Trigonal Ti7Mo6 from first principles

Ti7Mo6 was modelled from Ti7Cr6 (R-3m) by replacing Cr by Mo.

r2SCAN: meta-GGA DFT (VASP), gave the structure
PBEsol: plane-wave DFT (GPAW), relaxed for itself
RPA@r2SCAN: random-phase approximation (VASP), at the r2SCAN geometry
SevenNet-l3i5: machine-learned potential, relaxed for itself

Computing times, on virtual CPUs of a shared Intel Xeon server
Method | k-points | One run
r2SCAN (VASP) | 7×7×7 | not given
r2SCAN (GPAW) | 7×7×7 | 56 min on 8 CPUs
PBEsol (GPAW) | 7×7×7 | 14 min on 8 CPUs
RPA@r2SCAN (VASP) | n/a | not given
SevenNet-l3i5 | n/a | 1.2 s on 1 CPU
One run is the wall time to compute the 13-atom cell from scratch, at fixed geometry with those k-points, plus any analysis of its bands, orbitals and charges, which differs between methods. The RPA's time for a cell covers about twenty starts of its program, on the primitive cell and several k-meshes, which count as one run.

The RPA's numerical error is about 5 meV per atom in a crystal with a clear gap and 15 in one without, or at times three times that, so it doesn't resolve smaller differences. The density of states is a broadened average over interpolated bands, and can be 20% or more from the value at the Fermi level itself.

Trigonal, R-3m (No. 166, hexagonal axes), with a = 5.146 Å, c = 28.419 Å
Ti 3a (0, 0, 0), 6c (0, 0, 0.1677), 6c (0, 0, 0.3518), 6c (0, 0, 0.4578)
Mo 18h (0.3360, 0.1680, 0.0772)

Method | Formation energy (eV/atom) | Volume per atom (Å³) | Bulk modulus (GPa) | Density of states within 0.4 eV of E_F (states/eV per atom)
r2SCAN | −0.003 | 16.71 | n/a | 1.01
PBEsol | −0.007 | 16.27 | n/a | 1.07
RPA@r2SCAN | 0.042 | n/a | n/a | n/a
SevenNet-l3i5 | −0.061 | 16.99 | 169 | n/a

It has no band gap in r2SCAN, and the states at the Fermi level are mainly Ti d and Mo d.

At 0 K, SevenNet-l3i5 finds no imaginary vibration in a supercell of 52 atoms.